Relaxed structures: TaMoS2Se2

Biaxial strain was applied to TaMoS2Se2 in the (0001) plane. Positive strain is tensile. Indices refer to the conventional cell of the ordered crystal (P-6m2). The atoms and the rest of the lattice relaxed, so that the only stress is the imposed one.

TaMoS2Se2 (P-6m2), -1% biaxial strain in the (0001) plane, relaxed in PBE+D3(BJ) (VASP):
{"group": "P-6m2", "cell": {"a": 3.252, "c": 12.396}, "sites": [["Mo", "1b", 0, 0, 0.5], ["S", "2h", "1/3", "2/3", 0.3765], ["Se", "2g", 0, 0, 0.1408], ["Ta", "1c", "1/3", "2/3", 0]]}

TaMoS2Se2 (P-6m2), -2% biaxial strain in the (0001) plane, relaxed in PBE+D3(BJ) (VASP):
{"group": "P-6m2", "cell": {"a": 3.22, "c": 12.43}, "sites": [["Mo", "1b", 0, 0, 0.5], ["S", "2h", "1/3", "2/3", 0.376], ["Se", "2g", 0, 0, 0.1415], ["Ta", "1c", "1/3", "2/3", 0]]}

TaMoS2Se2 (P-6m2), -3% biaxial strain in the (0001) plane, other dimensions held, relaxed in PBE+D3(BJ) (VASP):
{"group": "P-6m2", "cell": {"a": 3.187, "c": 12.361}, "sites": [["Mo", "1b", 0, 0, 0.5], ["S", "2h", "1/3", "2/3", 0.3746], ["Se", "2g", 0, 0, 0.1435], ["Ta", "1c", "1/3", "2/3", 0]]}
